Cubic PtHgC6N6 from first principles

This crystal was built from PtZnC6N6 (Fm-3m) by replacing Zn by Hg.

Method
We optimised the atoms and lattice with plane-wave HSE06 in VASP, keeping the symmetry. For comparison we relaxed it with r2SCAN (VASP) and the machine-learned potential PET-MAD-S 1.6.

Computing times, on virtual CPUs of a shared Intel Xeon server
Method | k-points | One run
HSE06 (VASP) | 3×3×3 | 6.4 min on 12 CPUs
r2SCAN (VASP) | 5×5×5 | 6.7 min on 2 CPUs
r2SCANh (VASP) | 3×3×3 | 4 min on 8 CPUs
HSE06+BSE (VASP) | 3×3×3 | 14 min on 16 CPUs
PET-MAD-S 1.6 | n/a | under 1 s on 1 CPU
One run is the wall time to compute the 14-atom cell from scratch, at fixed geometry with those k-points, plus any analysis of its bands, orbitals and charges, which differs between methods. Semilocal runs correct the energies, forces and stresses of HSE06 (VASP) for a coarse k-mesh, and a single run's time leaves them out. The time of a method with +BSE in its name includes its semilocal bands and screening, but not the run whose gap it borrows.

Spin-orbit coupling is left out of the properties listed below, though the crystal holds Hg and Pt. The formation energy's elemental references include diamond-cubic C.

Properties
Method | Band gap (eV) | Formation energy (eV/atom) | Volume per atom (Å³) | Bulk modulus (GPa)
HSE06 | 6.12 | 0.464 | 24.32 | n/a
r2SCAN | 4.63 | 0.443 | 24.39 | n/a
PET-MAD-S 1.6 | n/a | 0.437 | 24.43 | 46

In HSE06 the gap is indirect. GLLB-SC in the program GPAW has no result, as it didn't converge within the allowed steps. Excitons were added by the Bethe-Salpeter equation (HSE06+BSE, in VASP), on PBEsol bands moved rigidly to the gap of HSE06. In tests, such excitons' binding energies lay up to 35% above those of published calculations. The ions are held still. In a polar crystal their screening weakens the real binding, at times severalfold if it is well under 1 eV. The equation's k-mesh and limited bands can put its refractive index 5% off, or 10% near the absorption edge. HSE06's gap is often 1 to 3 eV too narrow in a wide-gap crystal, and about 1 eV in a thin film, which puts the excitons too low by as much, and an index up to 15% too high. In HSE06+BSE, the lowest direct exciton's binding energy is 2.01 eV, the lowest bright exciton's energy is 5.24 eV and the mean refractive index at 589 nm is 1.68. The binding energy counts from the smallest direct gap, and that exciton is dark or weak.

Stability
At 0 K, PBEsol in the program Quantum ESPRESSO finds no imaginary vibration at the zone centre. In HSE06 it is unstable against its elements.

Structure
The crystal is cubic (Fm-3m). Its primitive cell in POSCAR format:
PtHgC6N6
1.0
0 5.5424 5.5424
5.5424 0 5.5424
5.5424 5.5424 0
C N Hg Pt
6 6 1 1
Direct
0.6808 0.3192 0.3192
0.3192 0.6808 0.6808
0.3192 0.6808 0.3192
0.6808 0.3192 0.6808
0.3192 0.3192 0.6808
0.6808 0.6808 0.3192
0.7847 0.2153 0.2153
0.2153 0.7847 0.7847
0.2153 0.7847 0.2153
0.7847 0.2153 0.7847
0.2153 0.2153 0.7847
0.7847 0.7847 0.2153
0 0 0
0.5 0.5 0.5